Computed properties of Ag2PbSiS4 (C2/m)

Ag2PbSiS4 was derived from Na2PbGeS4 (C2/m; itself made from NaInS2 by substitution) by replacing Na by Ag, then replacing Ge by Si.

PBE: plane-wave DFT (VASP), gave the structure
r2SCAN: meta-GGA DFT (VASP), at the PBE geometry

Computing times, on virtual CPUs of a shared server
Method | k-points | One run
PBE (VASP) | 10×10×6 | 3.5 min on 4 CPUs
r2SCAN (VASP) | 10×10×6 | 4.8 min on 12 CPUs
One run is the wall time to compute the 8-atom cell from scratch, at fixed geometry with those k-points, plus any analysis of its bands, orbitals and charges, which differs between methods.

An atom moved by 0.8 Å as the cell relaxed, so its bonds may not be those that it was built with. The cell's proportions changed by 23% as it relaxed. A machine-learned potential finds that this structure, once disturbed, distorts and gains at least 201 meV per atom. Spin-orbit coupling is left out of the properties listed below, though the crystal holds Pb. The formation energy's elemental references include the S8 molecule.

The crystal is monoclinic, C2/m (No. 12), with a = 13.193 Å, b = 3.643 Å, c = 7.377 Å, β = 91.6°. Its sites are Ag 4i (0.7385, 0, 0.153); S 4i (0.1066, 0, 0.251), 4i (0.4011, 0, 0.134); Si 2a (0, 0, 0); Pb 2d (0, 1/2, 1/2). Si has 6 S at 2.29 to 2.46 Å; Pb has 6 S at 2.96 to 2.97 Å.

Method | Band gap (eV) | Formation energy (eV/atom) | Volume per atom (Å³)
PBE | 0.27 | −0.188 | 22.15
r2SCAN | 0.47 | n/a | n/a

The machine-learned potential SevenNet-l3i5 has no result, as it relaxes the parent to another structure.